Relaxed structures: CuZn

Films of CuZn with (110) faces were cut to different thicknesses. Each has the bulk's composition, and bare surfaces. The in-plane lattice was held at the bulk's, and all atoms relaxed.

The (110) surface of CuZn (Pm-3m), 12.3 Å film, relaxed in PBEsol (VASP):
12
Lattice="2.9142 0 0 0 4.1213 0 0 0 23.2746" pbc="T T F"
Zn 1.457 0 6.357
Cu 0 2.061 6.584
Cu 0 0 8.452
Zn 1.457 2.061 8.615
Zn 1.457 0 10.523
Cu 0 2.061 10.698
Cu 0 0 12.576
Zn 1.457 2.061 12.751
Zn 1.457 0 14.659
Cu 0 2.061 14.822
Cu 0 0 16.691
Zn 1.457 2.061 16.918
